Relaxed structures: VCoSi

Films of VCoSi with (100) faces were cut to different thicknesses. Each has the bulk's composition, and bare surfaces. The in-plane lattice was held at the bulk's, and all atoms relaxed.

The (100) surface of VCoSi (Pnma), 6.0 Å film, relaxed in PBE (VASP):
12
Lattice="3.5514 0 0 0 6.8257 0 0 0 18.7553" pbc="T T F"
Si 0.888 4.08 6.519
Co 2.664 2.93 7.248
V 2.664 5.491 7.655
V 0.888 1.457 8.084
Co 0.888 3.863 8.823
Si 0.888 6.069 9.268
Si 2.664 2.656 9.487
Co 2.664 0.45 9.932
V 2.664 4.87 10.672
V 0.888 2.078 11.1
Co 0.888 6.343 11.507
Si 2.664 0.667 12.236

The (100) surface of VCoSi (Pnma), 8.9 Å film, relaxed in PBE (VASP):
18
Lattice="3.5514 0 0 0 6.8257 0 0 0 21.7346" pbc="T T F"
Si 0.888 4.23 6.514
Co 2.664 2.985 7.101
V 2.664 5.57 7.751
V 0.888 1.265 8.064
Co 0.888 3.825 8.765
Si 2.664 2.555 9.303
Si 0.888 5.997 9.445
Co 2.664 0.422 10.028
V 2.664 4.641 10.702
V 0.888 2.185 11.032
Co 0.888 6.404 11.706
Si 2.664 0.829 12.29
Si 0.888 4.271 12.432
Co 2.664 3 12.969
V 2.664 5.56 13.671
V 0.888 1.256 13.984
Co 0.888 3.841 14.633
Si 2.664 2.596 15.221

The (100) surface of VCoSi (Pnma), 11.9 Å film, relaxed in PBE (VASP):
24
Lattice="3.5514 0 0 0 6.8257 0 0 0 24.7138" pbc="T T F"
Si 0.888 4.227 6.518
Co 2.664 2.984 7.105
V 2.664 5.571 7.748
V 0.888 1.268 8.066
Co 0.888 3.828 8.773
Si 2.664 2.561 9.306
Si 0.888 5.995 9.441
Co 2.664 0.422 10.006
V 2.664 4.645 10.721
V 0.888 2.2 11.032
Co 0.888 6.408 11.694
Si 2.664 0.845 12.253
Si 0.888 4.258 12.461
Co 2.664 2.995 13.02
V 2.664 5.613 13.682
V 0.888 1.232 13.993
Co 0.888 3.835 14.708
Si 2.664 2.582 15.273
Si 0.888 5.973 15.408
Co 2.664 0.415 15.941
V 2.664 4.681 16.648
V 0.888 2.158 16.966
Co 0.888 6.397 17.609
Si 2.664 0.814 18.196
